Computed properties of Ta6WPt (I4/mmm)

This crystal was derived from Nb6WPt (I4/mmm) by replacing Nb by Ta.

How was it computed?
Our DFT code relaxed the cell in r2SCAN, with our DFT code's soft PAW datasets, plane waves to 500 eV, Gaussian smearing of 0.1 eV. A copy was also relaxed with the hybrid HSE06 (our DFT code), PBEsol (our DFT code) and the machine-learned potential MACE-MPA-0.

Computing times, on virtual CPUs of a shared AMD EPYC server
Method | k-points | One run
r2SCAN (our DFT code) | 8×8×8 | 57 s on 1 CPU
r2SCAN (VASP) | 8×8×8 | not given
PBEsol (our DFT code) | 8×8×8 | 45 s on 1 CPU
r2SCAN-L (VASP) | 8×8×8 | not given
r2SCAN+D3(BJ)+SOC (our DFT code) | 8×8×8 | 73 s on 2 CPUs
HSE06 (our DFT code) | 7×7×7 | 44 s on 8 CPUs
MACE-MPA-0 | n/a | under 1 s on 1 CPU
One run is the wall time to compute the 8-atom cell from scratch, at fixed geometry with those k-points, plus any analysis of its bands, orbitals and charges, which differs between methods.

HSE06 tends to make a metal's bands too wide and its moments too large, so a GGA is often nearer to measurement. The density of states is a broadened average over interpolated bands, and can be 20% or more from the value at the Fermi level itself.

Where are the atoms?
data_Ta6WPt
_symmetry_space_group_name_H-M 'I4/mmm'
_symmetry_Int_Tables_number 139
_cell_length_a 4.573
_cell_length_b 4.573
_cell_length_c 13.23
_cell_angle_alpha 90
_cell_angle_beta 90
_cell_angle_gamma 90
loop_
_atom_site_label
_atom_site_fract_x
_atom_site_fract_y
_atom_site_fract_z
Ta1 0 0 0.2476
Ta2 0 0.5 0.1231
W1 0 0 0
Pt1 0 0 0.5

What does the calculation predict?
Property | Method and value
Formation energy (eV/atom) | r2SCAN gives −0.220, HSE06 gives −0.257, PBEsol gives −0.204, MACE-MPA-0 gives −0.188
Volume per atom (Å³) | r2SCAN gives 17.29, HSE06 gives 17.29, PBEsol gives 16.99, MACE-MPA-0 gives 17.49
Bulk modulus (GPa) | HSE06 gives 235, PBEsol gives 238, MACE-MPA-0 gives 254
Density of states at E_F (states/eV per atom) | r2SCAN gives 0.55, HSE06 gives 0.49, PBEsol gives 0.56
Shear modulus (GPa) | HSE06 gives 95, PBEsol gives 93, MACE-MPA-0 gives 71
Debye temperature from elasticity (K) | HSE06 gives 300, PBEsol gives 296, MACE-MPA-0 gives 261

It has no band gap in r2SCAN, and the states at the Fermi level are mainly Ta d. It has none in HSE06 either.

What is known of its stability?
At 0 K, r2SCAN finds no imaginary vibration at the zone centre.